Hf6ReW2Pt3 (Cmmm)

Hf6ReW2Pt3 was built from Hf2MoPt (P4/mmm) by replacing Mo by Re, then replacing 66.7% of the Re by W in an ordered pattern.

Structure relaxed by r2SCAN in our DFT code. Relaxed separately: the hybrid HSE06 (our DFT code), PBEsol (our DFT code) and the machine-learned potential PET-OMat-S.

Computing times, on virtual CPUs of a shared AMD EPYC server
Method | k-points | One run
r2SCAN (our DFT code) | 7×5×7 | 2.9 min on 1 CPU
PBEsol (our DFT code) | 7×5×7 | 1.9 min on 1 CPU
SCAN (VASP) | 7×5×7 | not given
HSE06 (our DFT code) | 7×5×7 | 85 s on 16 CPUs
HSEsol (our DFT code) | 7×5×7 | 76 s on 16 CPUs
PET-OMat-S | n/a | under 1 s on 1 CPU
One run is the wall time to compute the 12-atom cell from scratch, at fixed geometry with those k-points, plus any analysis of its bands, orbitals and charges, which differs between methods.

HSE06 tends to make a metal's bands too wide and its moments too large, so a GGA is often nearer to measurement. The density of states is a broadened average over interpolated bands, and can be 20% or more from the value at the Fermi level itself.

The crystal is orthorhombic, Cmmm (No. 65), with a = 4.712 Å, b = 14.129 Å, c = 6.470 Å. Its sites are W 4i (0, 0.1670, 0); Re 2b (0, 1/2, 0); Hf 8n (0, 0.3339, 0.244), 4k (0, 0, 0.243); Pt 4j (0, 0.1662, 1/2), 2c (0, 1/2, 1/2).

Property | r2SCAN | HSE06 | PBEsol | PET-OMat-S
Formation energy (eV/atom) | −0.654 | −0.665 | −0.602 | −0.623
Volume per atom (Å³) | 17.95 | 18.01 | 17.59 | 18.17
Bulk modulus (GPa) | 196 | n/a | 200 | 179
Density of states within 0.4 eV of E_F (states/eV per atom) | 0.58 | 0.47 | 0.61 | n/a
Shear modulus (GPa) | 69 | n/a | 72 | 66
Debye temperature from elasticity (K) | 258 | n/a | 261 | 252

It has no band gap in r2SCAN, and the states at the Fermi level are mainly Hf d and W d. It has none in HSE06 or HSEsol either.

At 0 K, PBEsol finds no imaginary vibration at the zone centre.